TiNb2HfC4 (I-4m2)

This crystal was derived from TiNb2TaC4 (I-4m2; itself made from TaC by substitution) by replacing Ta by Hf.

How was it computed?
We optimised the atoms and lattice with plane-wave PBEsol, keeping the symmetry. For comparison we relaxed it with the machine-learned potential MACE-MPA-0.

Computing times, on virtual CPUs of a shared Intel Xeon (Granite Rapids) server
Method | k-points | Work | Runs | Total CPU time
PBEsol | 12×12×12 | 5 cells of 8 atoms, relaxed, some with phonons, elastic constants and resistivity | 160 | 60 h
r2SCAN | 12×12×12 | 5 cells of 8 atoms, relaxed, some with phonons and elastic constants | 90 | 14 h
MACE-MPA-0 | n/a | 5 cells of 8 atoms, relaxed, some with phonons and elastic constants | 138 | 2.2 min
This crystal was computed as one of a series. A total includes any relaxation, mostly from another method's geometry, and further runs for band edges, spin states, other properties or references, whose cells and meshes can differ.

The formation energy's elemental references include diamond-cubic C. The resistivity is only the part that phonons cause in a perfect, ordered crystal, by the Boltzmann equation with harmonic phonons and no thermal expansion. In tests, half of 39 compounds measured 1.2 to 2 times PBEsol's, in part from their defects. A third measured more, carbides often several times as much, and a few somewhat less. Spin-orbit coupling is left out, and can matter with Hf: in tests with Ta, W, Re, Ir and Pt, leaving it out put the resistivity 4 to 36% low. The mean over directions is the inverse of the mean conductivity, and is near a polycrystal's value.

Where are the atoms?
data_TiNb2HfC4
_symmetry_space_group_name_H-M 'I-4m2'
_symmetry_Int_Tables_number 119
_cell_length_a 4.451
_cell_length_b 4.451
_cell_length_c 8.919
_cell_angle_alpha 90
_cell_angle_beta 90
_cell_angle_gamma 90
loop_
_atom_site_label
_atom_site_fract_x
_atom_site_fract_y
_atom_site_fract_z
C1 0 0 0.2489
C2 0.5 0 0.0033
Ti1 0.5 0 0.25
Nb1 0 0 0
Nb2 0 0.5 0.25
Hf1 0 0 0.5

What is known of its stability?
At 0 K, PBEsol finds no imaginary vibration in a supercell of 216 atoms.

What does the calculation predict?
Method | Formation energy (eV/atom) | Volume per atom (Å³) | Resistivity from phonons at 300 K (mean over directions), in μΩ cm | Bulk modulus (GPa)
PBEsol | −0.809 | 11.04 | 19.7 | 289
MACE-MPA-0 | −0.758 | 11.42 | n/a | 291

It has no band gap in PBEsol, and the states at the Fermi level are mainly Nb d and C p.